Relaxed structures: CeB3C3

Biaxial strain was applied to CeB3C3 in the (0001) plane. Positive strain is tensile. Indices refer to the conventional cell of the ordered crystal (R3m). The atoms and the rest of the lattice relaxed, so that the only stress is the imposed one.

CeB3C3 (R3m), -3% biaxial strain in the (0001) plane, relaxed in PBEsol:
{"group": "R3m", "cell": {"a": 5.843, "c": 6.48}, "sites": [["B", "9b", 0.1111, 0.2222, 0.4389], ["C", "9b", 0.1831, 0.3661, 0.2318], ["Ce", "3a", 0, 0, 0.988]]}

CeB3C3 (R3m), -1.5% biaxial strain in the (0001) plane, relaxed in PBEsol:
{"group": "R3m", "cell": {"a": 5.933, "c": 6.387}, "sites": [["B", "9b", 0.1105, 0.2209, 0.4397], ["C", "9b", 0.1843, 0.3686, 0.2325], ["Ce", "3a", 0, 0, 0.9833]]}

CeB3C3 (R3m), +1.5% biaxial strain in the (0001) plane, relaxed in PBEsol:
{"group": "R3m", "cell": {"a": 6.114, "c": 6.188}, "sites": [["B", "9b", 0.1095, 0.2189, 0.4418], ["C", "9b", 0.1873, 0.3746, 0.2344], ["Ce", "3a", 0, 0, 0.9714]]}

CeB3C3 (R3m), +3% biaxial strain in the (0001) plane, spin-polarized, relaxed in PBEsol:
{"group": "R3m", "cell": {"a": 6.204, "c": 6.087}, "sites": [["B", "9b", 0.1094, 0.2189, 0.4429], ["C", "9b", 0.189, 0.3781, 0.2355], ["Ce", "3a", 0, 0, 0.9649]]}

CeB3C3 (R3m), +3% biaxial strain in the (0001) plane, other dimensions held, spin-polarized, relaxed in PBEsol:
{"group": "R3m", "cell": {"a": 6.204, "c": 6.29}, "sites": [["B", "9b", 0.1098, 0.5549, 0.1077], ["C", "9b", 0.1885, 0.3771, 0.2337], ["Ce", "3a", 0, 0, 0.9758]]}
